Relaxed structures: Ga2BAs3

Films of Ga2BAs3 with (11-20) faces were cut to different thicknesses. Each has the bulk's composition, and bare surfaces. Indices refer to the conventional cell of the ordered crystal (P3m1). On the cubic axes of the simpler crystal in which B and Ga aren't told apart, (11-20) is of the type {110}. The in-plane lattice was held at the bulk's, and all atoms relaxed.

The (11-20) surface of Ga2BAs3 (P3m1), 3.9 Å film, relaxed in r2SCAN (VASP):
12
Lattice="9.4137 0 0 0 6.6005 0 0 0 14.9316" pbc="T T F"
As 5.314 5.776 6.132
As 2.016 3.329 6.193
As 8.772 1.308 6.791
Ga 3.125 5.288 7.104
B 0.235 3.134 7.163
Ga 6.426 0.966 7.339
Ga 6.426 4.266 7.593
Ga 3.125 1.988 7.828
B 0.235 6.434 7.769
As 8.772 4.608 8.14
As 2.016 0.029 8.739
As 5.314 2.476 8.8

The (11-20) surface of Ga2BAs3 (P3m1), 3.9 Å film, relaxed in PBE (GPAW):
12
Lattice="9.5603 0 0 0 6.6911 0 0 0 14.9316" pbc="T T F"
As 5.396 5.855 6.096
As 2.026 3.364 6.164
As 8.926 1.341 6.793
Ga 3.167 5.352 7.098
B 0.244 3.187 7.164
Ga 6.531 0.975 7.342
Ga 6.531 4.32 7.589
Ga 3.167 2.006 7.834
B 0.244 6.533 7.767
As 8.926 4.687 8.138
As 2.026 0.019 8.768
As 5.396 2.509 8.836

The (11-20) surface of Ga2BAs3 (P3m1), 5.8 Å film, relaxed in r2SCAN (VASP):
18
Lattice="9.4137 0 0 0 6.6005 0 0 0 16.8632" pbc="T T F"
As 1.981 3.253 6.197
As 5.542 5.444 6.16
As 8.909 1.197 6.617
Ga 3.167 5.322 6.736
Ga 6.471 0.958 6.839
B 0.168 3.14 7.1
As 2.09 0.1 8.432
B 9.411 0.099 8.432
Ga 2.799 2.416 8.432
As 5.282 2.388 8.432
As 8.773 4.538 8.432
Ga 6.246 4.633 8.432
B 0.168 3.14 9.763
Ga 6.471 0.958 10.024
Ga 3.167 5.322 10.127
As 8.909 1.197 10.246
As 1.981 3.253 10.666
As 5.542 5.444 10.703

The (11-20) surface of Ga2BAs3 (P3m1), 5.8 Å film, relaxed in PBE (GPAW):
18
Lattice="9.5603 0 0 0 6.6911 0 0 0 16.8632" pbc="T T F"
As 5.638 5.509 6.117
As 1.971 3.28 6.161
As 9.085 1.229 6.616
Ga 3.213 5.379 6.703
Ga 6.59 0.968 6.825
B 0.177 3.191 7.134
B 0.003 0.109 8.432
As 2.111 0.092 8.432
As 5.352 2.424 8.432
Ga 2.808 2.46 8.432
As 8.919 4.62 8.432
Ga 6.33 4.712 8.432
B 0.177 3.191 9.73
Ga 6.59 0.968 10.038
As 9.085 1.229 10.247
Ga 3.213 5.379 10.16
As 1.971 3.28 10.702
As 5.638 5.509 10.746

The (11-20) surface of Ga2BAs3 (P3m1), 7.7 Å film, relaxed in r2SCAN (VASP):
24
Lattice="9.4137 0 0 0 6.6005 0 0 0 18.7947" pbc="T T F"
As 5.505 5.458 6.091
As 1.962 3.261 6.175
As 8.927 1.182 6.754
Ga 3.157 5.288 6.807
Ga 6.514 0.874 6.943
B 0.192 3.142 7.175
Ga 2.938 2.32 8.256
Ga 6.282 4.552 8.258
B 0.031 0.05 8.512
As 2.107 0.068 8.495
As 5.377 2.317 8.465
As 8.783 4.49 8.502
As 8.783 1.19 10.293
B 0.031 3.35 10.283
As 2.107 3.368 10.3
As 5.377 5.618 10.329
Ga 6.282 1.251 10.537
Ga 2.938 5.62 10.539
B 0.192 6.443 11.62
Ga 6.514 4.175 11.852
Ga 3.157 1.987 11.987
As 8.927 4.483 12.041
As 1.962 6.561 12.62
As 5.505 2.158 12.704

The (11-20) surface of Ga2BAs3 (P3m1), 7.7 Å film, relaxed in PBE (GPAW):
24
Lattice="9.5603 0 0 0 6.6911 0 0 0 18.7947" pbc="T T F"
As 5.597 5.526 6.027
As 1.952 3.289 6.117
As 9.091 1.218 6.745
Ga 3.202 5.34 6.762
Ga 6.626 0.883 6.918
B 0.199 3.196 7.172
Ga 2.969 2.354 8.232
Ga 6.388 4.616 8.232
B 0.038 0.06 8.51
As 2.125 0.063 8.482
As 5.456 2.35 8.462
As 8.938 4.56 8.503
As 8.938 1.214 10.292
B 0.038 3.405 10.285
As 2.125 3.408 10.313
As 5.456 5.696 10.333
Ga 6.388 1.271 10.563
Ga 2.969 5.7 10.562
B 0.199 6.542 11.623
Ga 6.626 4.229 11.877
Ga 3.202 1.994 12.033
As 9.091 4.564 12.049
As 1.952 6.635 12.678
As 5.597 2.181 12.768
